Hexagonal V6CoCu from first principles

The starting structure is that of Mn3Pt (P6_3/mmc), with Pt replaced by equal parts of Co and Cu and Mn replaced by V in one ordered arrangement.

How was it computed?
PBE: plane-wave DFT (VASP), gave the structure
MACE-MPA-0: machine-learned potential, relaxed for itself
r2SCAN: meta-GGA DFT (VASP), at the PBE geometry

Computing times, on virtual CPUs of a shared server
Method | k-points | One run
PBE (VASP) | 8×8×8 | 2.6 min on 6 CPUs
r2SCAN (VASP) | 8×8×8 | 7.2 min on 12 CPUs
MACE-MPA-0 | n/a | under 1 s on 1 CPU
One run is the wall time to compute the 8-atom cell from scratch, at fixed geometry with those k-points, plus any analysis of its bands, orbitals and charges, which differs between methods.

A machine-learned potential finds that this structure, once disturbed, distorts and gains at least 128 meV per atom. The density of states is a broadened average over interpolated bands, and can be 20% or more from the value at the Fermi level itself. The spins were started parallel, and another order may lie lower.

Where are the atoms?
The crystal is hexagonal (P-6m2). Its primitive cell in extended XYZ format, in Å:
8
Lattice="5.2023 0 0 -2.6011 4.5053 0 0 0 4.4455" pbc="T T T"
V 2.601 3.028 0
V 1.28 0.739 0
V 3.923 0.739 0
V 0 4.491 2.223
V -1.289 2.26 2.223
V 1.289 2.26 2.223
Co 0 0 2.223
Cu 0 3.004 0

What does the calculation predict?
Formation energy (eV/atom): PBE gives 0.145, MACE-MPA-0 gives 0.109
Spin moment per atom (μB): PBE gives 0.11, r2SCAN gives 0.56
Volume per atom (Å³): PBE gives 13.02, MACE-MPA-0 gives 12.87
Density of states at E_F (states/eV per atom): PBE gives 1.52, r2SCAN gives 1.24

It has no band gap in PBE, and the states at the Fermi level are mainly V d.

What is known of its stability?
At 0 K, MACE-MPA-0 finds it unstable, with imaginary vibration at the zone centre (down to 85i cm⁻¹). In PBE it is unstable against its elements.